Computed properties of Pb2Ge (Fm-3m)

This crystal was built from Mg2Ge (Fm-3m) by replacing Mg by Pb.

Method
Structure relaxed by PBEsol in the program VASP. Relaxed separately: the machine-learned potential PET-MAD-S 1.6, r2SCAN (VASP) and PBE (GPAW).

Computing times, on virtual CPUs of a shared server
Method | k-points | One run
PBEsol (VASP) | 10×10×10 | not given
PBE (GPAW) | 10×10×10 | 1.8 min on 2 CPUs
r2SCAN (VASP) | 10×10×10 | not given
PET-MAD-S 1.6 | n/a | under 1 s on 1 CPU
One run is the wall time to compute the 3-atom cell from scratch, at fixed geometry with those k-points, plus any analysis of its bands, orbitals and charges, which differs between methods.

The density of states is a broadened average over interpolated bands, and can be 20% or more from the value at the Fermi level itself. The Fermi velocity is from interpolated bands, which at times puts it 10 to 20% too low.

Structure
The crystal is cubic (Fm-3m). Its primitive cell in extended XYZ format, in Å:
3
Lattice="0 3.5393 3.5393 3.5393 0 3.5393 3.5393 3.5393 0" pbc="T T T"
Pb 5.309 5.309 5.309
Pb 1.77 1.77 1.77
Ge 0 0 0

Properties
Property | PBEsol | PET-MAD-S 1.6 | r2SCAN | PBE
Formation energy (eV/atom) | 0.141 | 0.247 | 0.164 | n/a
Volume per atom (Å³) | 29.56 | 30.69 | 30.50 | 31.19
Density of states at E_F (states/eV per atom) | 0.29 | n/a | 0.29 | 0.29
Highest phonon at Γ (cm⁻¹) | 112 | 91 | n/a | n/a
Mean Fermi velocity (10⁵ m/s) | 7.9 | n/a | 7.8 | 7.4

It has no band gap in PBEsol.

Stability
At 0 K, PBEsol finds no imaginary vibration at the zone centre, though PET-MAD-S 1.6 finds almost no stiffness against one strain. In PBEsol it is unstable against its elements.